Magnetic moments of Er4Co3Ga8Sn8 (P4/mmm)

The starting structure is that of Gd4Co3Ga16 (P4/mmm), with Gd replaced by Er, and the Ga on one of its sites replaced by Sn.

VASP relaxed the atoms and the lattice in PBE, with PBE PAW potentials (Co, Ga_d, Sn_d, Er_3), a 520 eV cutoff, Gaussian smearing of 0.1 eV and 4×4×2 k-points along the computed cell's own vectors. The spins are collinear and spin–orbit coupling is left out, so no moment has an orbital part. An atom's moment is the part within a sphere round it, so the atoms' moments needn't add up to the cell's.

Computing times, on virtual CPUs of a shared Intel Xeon server
Method | k-points | Work | Runs | Total CPU time
PBE (VASP) | 4×4×2 | 1 cell of 23 atoms, relaxed | 5 | 12 h
A total includes any relaxation, mostly from another method's geometry, and further runs for band edges, spin states, other properties or references, whose cells and meshes can differ.

The 4f electrons of Er are frozen in the core, as in Er³⁺, so no computed moment includes theirs. By Hund's rules the free ion has 9 μB, from spin and orbit together, and a crystal's field can lower that. The PBE formation energy is against the pure elements, each relaxed by the same method, and has no fitted corrections. In a test on known compounds, such values lay typically 0.05 eV per atom from measured enthalpies, and over 0.18 in one case of ten. It doesn't show whether the crystal is stable against other compounds.

Net spin moment of the 23-atom cell, without the 4f electrons of Er: PBE gives 0.00 μB
Formation energy: PBE gives −0.297 eV/atom
Volume: PBE gives 20.51 Å³ per atom

In PBE the state given has no atom with a moment of 0.1 μB or more, and no gap or one of under 0.1 eV. Its spins started with sizes of 2.5 μB on Co. The crystal was first relaxed from a start with parallel spins, and two other patterns of signs were then tried at that geometry. Both ended with much the same moments as the first. An order that wasn't tried may lie lower. The relaxation kept the symmetry of the atoms and their starting spins. Any distortions of under 0.02 Å were then averaged out.

The crystal is tetragonal, P4/mmm (No. 123), with a = 6.258 Å, c = 12.046 Å. These and the sites are of the conventional cell, and the computed one has 23 atoms.

Element | Site | Position | Spin moment in PBE, without the 4f electrons of Er (μB)
Co | 1c | 1/2, 1/2, 0 | 0.00
Co | 2e | 0, 1/2, 1/2 | 0.00
Ga | 2h | 1/2, 1/2, 0.1991 | 0.00
Ga | 2g | 0, 0, 0.1654 | 0.00
Ga | 4j | 0.2221, 0.2221, 0 | 0.00
Sn | 8r | 0.2480, 0.2480, 0.3724 | 0.00
Er | 4i | 0, 1/2, 0.1740 | 0.00